Relaxed structures: La8PtGe5

One point defect at a time was put into La8PtGe5: Ge vacancy (site 2 of 2); La vacancy (9-fold site). The perfect cell has 28 atoms. Its lattice was held, and the atoms relaxed.

La8PtGe5 (I-4), relaxed in r2SCAN:
{"group": "I-4", "cell": {"a": 9.258, "c": 9.555}, "sites": [["Ge", "2d", 0, 0.5, 0.75], ["Ge", "8g", 0.1207, 0.2518, 0.3749], ["La", "8g", 0.0653, 0.3059, 0.0579], ["La", "8g", 0.0678, 0.1839, 0.684], ["Pt", "2a", 0, 0, 0]]}

La8PtGe5 (I-4), relaxed in PBEsol:
{"group": "I-4", "cell": {"a": 9.124, "c": 9.301}, "sites": [["Ge", "2d", 0, 0.5, 0.75], ["Ge", "8g", 0.1209, 0.2512, 0.3746], ["La", "8g", 0.0689, 0.3106, 0.054], ["La", "8g", 0.0704, 0.18, 0.689], ["Pt", "2a", 0, 0, 0]]}

A neutral Ge vacancy (site 2 of 2) in La8PtGe5 (I-4), 28-atom cell, relaxed in r2SCAN:
27
Lattice="0 9.2582 0 9.2582 0 0 0 0 -9.5551" pbc="T T T"
Pt 9.22 0.05 -9.456
La 8.613 2.865 -9.026
La 0.61 6.433 -9.002
Ge 2.265 3.493 -8.317
Ge 6.968 5.72 -8.34
La 5.2 2.944 -7.809
La 4.012 6.345 -7.788
Ge 4.674 0.013 -7.136
La 1.76 0.607 -6.598
La 7.616 8.586 -6.595
Ge 1.128 6.93 -5.974
La 1.996 4.095 -5.256
La 7.485 5.244 -5.315
Pt 4.748 4.578 -4.793
La 5.104 1.654 -4.191
La 4.06 7.475 -4.249
Ge 2.188 1.152 -3.6
Ge 6.975 8.171 -3.62
La 8.491 1.762 -3.041
La 0.67 7.572 -3.023
Ge 9.252 4.611 -2.367
La 6.306 5.227 -1.821
La 2.927 4.003 -1.74
Ge 5.729 2.267 -1.19
Ge 3.515 6.975 -1.204
La 2.787 0.614 -0.576
La 6.432 8.641 -0.547

A neutral Ge vacancy (site 2 of 2) in La8PtGe5 (I-4), 28-atom cell, relaxed in PBEsol:
27
Lattice="0 9.1238 0 9.1238 0 0 0 0 -9.3013" pbc="T T T"
Pt 9.092 0.054 -9.236
La 8.465 2.864 -8.79
La 0.625 6.297 -8.785
Ge 2.234 3.449 -8.085
Ge 6.854 5.656 -8.106
La 5.149 2.951 -7.557
La 3.911 6.234 -7.564
Ge 4.603 0.026 -6.969
La 1.71 0.618 -6.465
La 7.527 8.464 -6.463
Ge 1.102 6.825 -5.811
La 1.906 4.005 -5.073
La 7.447 5.213 -5.141
Pt 4.679 4.504 -4.659
La 3.964 7.363 -4.179
La 5.058 1.621 -4.115
Ge 2.168 1.116 -3.502
Ge 6.867 8.049 -3.528
La 8.363 1.697 -2.932
La 0.679 7.485 -2.89
Ge 9.118 4.532 -2.307
La 6.195 5.169 -1.797
La 2.915 3.909 -1.734
Ge 5.638 2.239 -1.153
Ge 3.461 6.859 -1.19
La 2.787 0.628 -0.517
La 6.318 8.486 -0.508

A neutral La vacancy (9-fold site) in La8PtGe5 (I-4), 28-atom cell, relaxed in r2SCAN:
27
Lattice="0 9.2582 0 9.2582 0 0 0 0 -9.5551" pbc="T T T"
La 8.689 2.667 -9.502
Pt 0.073 9.084 -9.364
La 0.579 6.168 -8.996
Ge 2.251 3.488 -8.359
Ge 6.868 5.809 -8.357
La 3.925 6.329 -7.782
La 5.263 2.934 -7.653
Ge 4.648 9.222 -7.254
La 7.539 8.627 -6.554
La 1.789 0.667 -6.518
Ge 8.159 2.353 -6.27
Ge 1.086 6.971 -5.955
La 7.406 5.247 -5.329
La 1.496 3.884 -5.224
Pt 4.618 4.54 -4.69
La 3.92 7.455 -4.212
La 5.705 1.769 -4.04
Ge 2.574 1.222 -3.6
Ge 6.801 8.052 -3.607
La 0.484 7.943 -3.01
Ge 0.018 4.893 -2.428
La 2.947 4.029 -1.805
La 6.31 5.271 -1.735
Ge 3.523 6.969 -1.179
Ge 5.672 2.324 -1.031
La 2.964 0.631 -0.551
La 6.447 8.652 -0.57

A neutral La vacancy (9-fold site) in La8PtGe5 (I-4), 28-atom cell, relaxed in PBEsol:
27
Lattice="0 9.1238 0 9.1238 0 0 0 0 -9.3013" pbc="T T T"
Pt 0.094 8.924 -9.127
La 0.566 6.044 -8.763
Ge 2.217 3.418 -8.134
Ge 6.74 5.72 -8.121
La 3.822 6.207 -7.532
La 5.191 2.917 -7.4
Ge 4.587 9.087 -7.021
La 1.737 0.679 -6.369
La 7.468 8.474 -6.421
Ge 8.054 2.332 -6.154
Ge 1.06 6.867 -5.779
La 7.313 5.199 -5.152
La 1.477 3.814 -5.072
Pt 4.524 4.461 -4.556
La 3.85 7.349 -4.145
La 5.661 1.739 -3.966
Ge 2.557 1.213 -3.494
Ge 6.711 7.937 -3.51
La 0.501 7.895 -2.872
Ge 0.007 4.838 -2.395
La 2.938 3.97 -1.786
La 6.169 5.21 -1.71
Ge 3.464 6.876 -1.143
Ge 5.584 2.293 -0.996
La 2.926 0.635 -0.478
La 6.343 8.512 -0.527
La 8.567 2.596 -0.052
